Relaxed structures: SrTiO3

In SrTiO3, one Sr atom in 6 was replaced by Ca, Y or Pb. All runs used one cell of 30 atoms, in which the atoms and the lattice relaxed.

SrTiO3 (Pm), relaxed in PBE (VASP):
{"group": "Pm", "cell": {"a": 3.932, "b": 3.932, "c": 3.983, "beta": 90.0}, "sites": [["O", "1a", 0.4999, 0, 0.94], ["O", "1a", 0.9999, 0, 0.4403], ["O", "1b", 0.9999, 0.5, 0.9401], ["Sr", "1b", 0.5001, 0.5, 0.4112], ["Ti", "1a", 0.0001, 0, 0.9083]]}

Ca substituting for Sr in SrTiO3 (Pm), 1 in 6, relaxed in PBE (VASP):
30
Lattice="-3.8963 3.921 -4.0211 3.8963 3.921 -4.0211 0 -3.9268 -8.0479" pbc="T T T"
Ti 0.033 3.965 -15.71
O 0.238 4.049 -13.886
Sr -1.948 1.959 -13.762
Sr 1.948 1.998 -13.709
O 0.02 1.969 -11.97
O 0.015 5.857 -11.774
Ti -0.033 0.044 -11.688
Ti -0.042 3.895 -11.663
O 1.948 -0.008 -11.638
O -0.238 0.128 -9.864
O -0.231 3.801 -9.835
Sr 1.948 1.955 -9.715
Ca -1.948 1.936 -9.355
O 1.948 0.008 -8.061
O 1.948 3.903 -8.028
O -0.02 -1.952 -7.949
O -0.015 1.936 -7.753
O 0.005 5.875 -7.793
O -1.948 0.009 -7.618
Ti 0.042 -0.026 -7.642
O -1.948 3.893 -7.645
Ti 0.028 3.917 -7.643
O 0.231 -0.12 -5.813
O 0.19 3.899 -5.818
Sr -1.948 1.968 -5.679
Sr 1.948 1.942 -5.593
O -1.948 3.911 -4.027
O -0.005 1.954 -3.771
Ti -0.028 -0.004 -3.621
O -0.19 -0.022 -1.797

Y substituting for Sr in SrTiO3 (Pm), 1 in 6, relaxed in PBE (VASP):
30
Lattice="-3.8954 3.9422 -3.9733 3.8954 3.9422 -3.9733 0 -3.9566 -7.9606" pbc="T T T"
Ti 0.022 3.985 -15.588
O 0.335 4.19 -13.703
Sr -1.948 1.941 -13.642
Sr 1.948 2.03 -13.62
O 0.039 1.995 -11.879
Ti -0.022 0.043 -11.615
Ti -0.058 3.881 -11.577
O 0.054 5.877 -11.573
O 1.948 -0.007 -11.431
O -0.335 0.248 -9.73
Sr 1.948 1.962 -9.663
O -0.325 3.704 -9.703
Y -1.948 1.923 -9.121
O 1.948 0.019 -8.031
O 1.948 3.907 -7.974
O -0.039 -1.947 -7.906
O 0.006 5.902 -7.654
Ti 0.058 -0.061 -7.604
O -0.054 1.935 -7.6
Ti 0.04 3.935 -7.572
O -1.948 0.057 -7.502
O -1.948 3.87 -7.539
O 0.325 -0.239 -5.73
O 0.229 3.905 -5.718
Sr 1.948 1.927 -5.565
Sr -1.948 1.996 -5.591
O -1.948 3.948 -4.002
O -0.006 1.96 -3.681
Ti -0.04 -0.007 -3.598
O -0.229 -0.037 -1.745

Pb substituting for Sr in SrTiO3 (Pm), 1 in 6, relaxed in PBE (VASP):
30
Lattice="-3.9296 3.9496 -4.024 3.9296 3.9496 -4.024 0 -3.9253 -8.0241" pbc="T T T"
Ti -0.006 3.942 -15.691
O -0.076 3.962 -13.845
Sr -1.965 1.971 -13.667
Sr 1.965 1.984 -13.697
O 1.965 0.032 -11.886
O -1.965 0.021 -11.801
O 0.035 2.016 -11.843
O 0.004 5.962 -11.84
Ti 0.006 -0.008 -11.667
Ti -0.015 3.911 -11.663
O 0.076 0.013 -9.821
O 0.086 4.005 -9.827
Sr 1.965 1.965 -9.659
Pb -1.965 1.924 -9.523
O -1.965 0.054 -7.878
O -1.965 3.989 -7.856
O -0.035 -1.934 -7.819
O 1.965 0.073 -7.768
O -0.004 2.012 -7.816
O -0.003 5.943 -7.814
Ti 0.004 3.94 -7.655
O 1.965 3.978 -7.748
Ti 0.015 -0.039 -7.639
O -0.086 0.056 -5.803
O -0.045 3.966 -5.81
Sr 1.965 1.957 -5.657
Sr -1.965 1.968 -5.648
O 0.003 1.994 -3.79
Ti -0.004 -0.01 -3.631
O 0.045 0.016 -1.786
